Relaxed structures: In3AlN3P

In In3AlN3P, every In atom was replaced by Ga or Sb. Each began in the structure of In3AlN3P, and the atoms and the lattice relaxed within its symmetry.

In3AlN3P (P3m1), relaxed in SCAN+rVV10 (VASP):
{"group": "P3m1", "cell": {"a": 3.603, "c": 11.687}, "sites": [["Al", "1a", 0, 0, 0.7824], ["In", "1a", 0, 0, 0.2407], ["In", "1c", "2/3", "1/3", 0], ["In", "1c", "2/3", "1/3", 0.4837], ["N", "1a", 0, 0, 0.4252], ["N", "1a", 0, 0, 0.9427], ["N", "1c", "2/3", "1/3", 0.1842], ["P", "1c", "2/3", "1/3", 0.7012]]}

Ga3AlN3P (P3m1), relaxed in SCAN+rVV10 (VASP):
{"group": "P3m1", "cell": {"a": 3.323, "c": 11.015}, "sites": [["Al", "1a", 0, 0, 0.7854], ["Ga", "1a", 0, 0, 0.2418], ["Ga", "1c", "2/3", "1/3", 0.0108], ["Ga", "1c", "2/3", "1/3", 0.474], ["N", "1a", 0, 0, 0.4191], ["N", "1a", 0, 0, 0.9558], ["N", "1c", "2/3", "1/3", 0.1877], ["P", "1c", "2/3", "1/3", 0.6855]]}

Sb3AlN3P (P3m1), unstable to distortion according to a learned potential, relaxed in r2SCAN (our DFT code):
{"group": "P3m1", "cell": {"a": 3.978, "c": 11.045}, "sites": [["Al", "1a", 0, 0, 0.7816], ["N", "1a", 0, 0, 0.4305], ["N", "1a", 0, 0, 0.9527], ["N", "1c", "2/3", "1/3", 0.1859], ["P", "1c", "2/3", "1/3", 0.711], ["Sb", "1a", 0, 0, 0.2339], ["Sb", "1c", "2/3", "1/3", 0.4738], ["Sb", "1c", "2/3", "1/3", 0.9906]]}

Sb3AlN3P (P3m1), unstable to distortion according to a learned potential, relaxed in PBEsol (our DFT code):
{"group": "P3m1", "cell": {"a": 3.961, "c": 10.971}, "sites": [["Al", "1a", 0, 0, 0.7812], ["N", "1a", 0, 0, 0.4311], ["N", "1a", 0, 0, 0.9543], ["N", "1c", "2/3", "1/3", 0.1878], ["P", "1c", "2/3", "1/3", 0.7109], ["Sb", "1a", 0, 0, 0.2326], ["Sb", "1c", "2/3", "1/3", 0.4721], ["Sb", "1c", "2/3", "1/3", 0.9899]]}

Sb3AlN3P (P3m1), unstable to distortion according to a learned potential, relaxed in SCAN+rVV10 (VASP):
{"group": "P3m1", "cell": {"a": 3.967, "c": 11.05}, "sites": [["Al", "1a", 0, 0, 0.782], ["N", "1a", 0, 0, 0.43], ["N", "1a", 0, 0, 0.9531], ["N", "1c", "2/3", "1/3", 0.1861], ["P", "1c", "2/3", "1/3", 0.712], ["Sb", "1a", 0, 0, 0.233], ["Sb", "1c", "2/3", "1/3", 0.474], ["Sb", "1c", "2/3", "1/3", 0.9898]]}

Sb3AlN3P (P3m1), unstable to distortion according to a learned potential, relaxed in PBE0 (our DFT code):
{"group": "P3m1", "cell": {"a": 3.978, "c": 10.93}, "sites": [["Al", "1a", 0, 0, 0.7819], ["N", "1a", 0, 0, 0.4308], ["N", "1a", 0, 0, 0.9541], ["N", "1c", "2/3", "1/3", 0.187], ["P", "1c", "2/3", "1/3", 0.7099], ["Sb", "1a", 0, 0, 0.2333], ["Sb", "1c", "2/3", "1/3", 0.4718], ["Sb", "1c", "2/3", "1/3", 0.9912]]}

Sb3AlN3P (P3m1), unstable to distortion according to a learned potential, relaxed in HSE06 (our DFT code):
{"group": "P3m1", "cell": {"a": 3.974, "c": 10.939}, "sites": [["Al", "1a", 0, 0, 0.7821], ["N", "1a", 0, 0, 0.4306], ["N", "1a", 0, 0, 0.9545], ["N", "1c", "2/3", "1/3", 0.1867], ["P", "1c", "2/3", "1/3", 0.7101], ["Sb", "1a", 0, 0, 0.2332], ["Sb", "1c", "2/3", "1/3", 0.4718], ["Sb", "1c", "2/3", "1/3", 0.9909]]}

Sb3AlN3P (P3m1), held on the lattice of In3AlN3P, relaxed in r2SCAN (our DFT code):
{"group": "P3m1", "cell": {"a": 3.619, "c": 11.71}, "sites": [["Al", "1a", 0, 0, 0.7704], ["N", "1a", 0, 0, 0.5202], ["N", "1a", 0, 0, 0.9377], ["N", "1c", "2/3", "1/3", 0.1468], ["P", "1c", "2/3", "1/3", 0.7038], ["Sb", "1a", 0, 0, 0.2341], ["Sb", "1c", "2/3", "1/3", 0.4765], ["Sb", "1c", "2/3", "1/3", 0.9705]]}

Sb3AlN3P (P3m1), held on the lattice of In3AlN3P, relaxed in PBEsol (our DFT code):
{"group": "P3m1", "cell": {"a": 3.607, "c": 11.707}, "sites": [["Al", "1a", 0, 0, 0.7698], ["N", "1a", 0, 0, 0.5213], ["N", "1a", 0, 0, 0.9374], ["N", "1c", "2/3", "1/3", 0.1486], ["P", "1c", "2/3", "1/3", 0.701], ["Sb", "1a", 0, 0, 0.2369], ["Sb", "1c", "2/3", "1/3", 0.4733], ["Sb", "1c", "2/3", "1/3", 0.9717]]}

Sb3AlN3P (P3m1), held on the lattice of In3AlN3P, relaxed in SCAN+rVV10 (VASP):
{"group": "P3m1", "cell": {"a": 3.604, "c": 11.682}, "sites": [["Al", "1a", 0, 0, 0.7687], ["N", "1a", 0, 0, 0.5211], ["N", "1a", 0, 0, 0.9359], ["N", "1c", "2/3", "1/3", 0.148], ["P", "1c", "2/3", "1/3", 0.7021], ["Sb", "1a", 0, 0, 0.2388], ["Sb", "1c", "2/3", "1/3", 0.4738], ["Sb", "1c", "2/3", "1/3", 0.9716]]}

Sb3AlN3P (P3m1), held on the lattice of In3AlN3P, relaxed in HSE06 (our DFT code):
{"group": "P3m1", "cell": {"a": 3.61, "c": 11.685}, "sites": [["Al", "1a", 0, 0, 0.771], ["N", "1a", 0, 0, 0.5189], ["N", "1a", 0, 0, 0.9395], ["N", "1c", "2/3", "1/3", 0.1466], ["P", "1c", "2/3", "1/3", 0.7033], ["Sb", "1a", 0, 0, 0.2341], ["Sb", "1c", "2/3", "1/3", 0.476], ["Sb", "1c", "2/3", "1/3", 0.9708]]}
